Tetragonal Ti2TaFe from first principles

This crystal was modelled from Ti2TaMn (I4/mmm) by replacing Mn by Fe.

How was it computed?
The geometry is from PBEsol (VASP, 500 eV cutoff) under symmetry constraints. Single-point runs followed with r2SCAN (GPAW). Values from the machine-learned potential PET-OMat-S follow a separate relaxation.

Computing times, on virtual CPUs of a shared Intel Xeon server
Method | k-points | One run
PBEsol (VASP) | 9×9×9 | not given
MN15-L (VASP) | 9×9×9 | not given
r2SCAN (GPAW) | 9×9×9 | 36 min on 8 CPUs
PET-OMat-S | n/a | under 1 s on 1 CPU
One run is the wall time to compute the 8-atom cell from scratch, at fixed geometry with those k-points, plus any analysis of its bands, orbitals and charges, which differs between methods.

The density of states is a broadened average over interpolated bands, and can be 20% or more from the value at the Fermi level itself. The spins were started parallel, and another order may lie lower.

Where are the atoms?
The crystal is tetragonal (I4/mmm). Its primitive cell in POSCAR format:
Ti2TaFe
1.0
0 -4.2324 0
-4.2324 0 0
2.1162 -2.1162 -6.6197
Ti Fe Ta
4 2 2
Direct
0.5 0 0
0 0.5 0
0.1393 0.8607 0.7215
0.8607 0.1393 0.2785
0.75 0.75 0.5
0.25 0.25 0.5
0.3627 0.6373 0.2745
0.6373 0.3627 0.7255

What is known of its stability?
At 0 K, PET-OMat-S finds no imaginary vibration in a supercell of 32 atoms.

What does the calculation predict?
Property | PBEsol | PET-OMat-S | r2SCAN
Formation energy (eV/atom) | −0.145 | −0.128 | n/a
Spin moment per atom (μB) | 0.03 | n/a | 0.16
Volume per atom (Å³) | 14.82 | 15.39 | n/a
Bulk modulus (GPa) | n/a | 150 | n/a
Density of states at E_F (states/eV per atom) | 1.14 | n/a | 0.99

It has no band gap in PBEsol, and the states at the Fermi level are mainly Ti d and Fe d.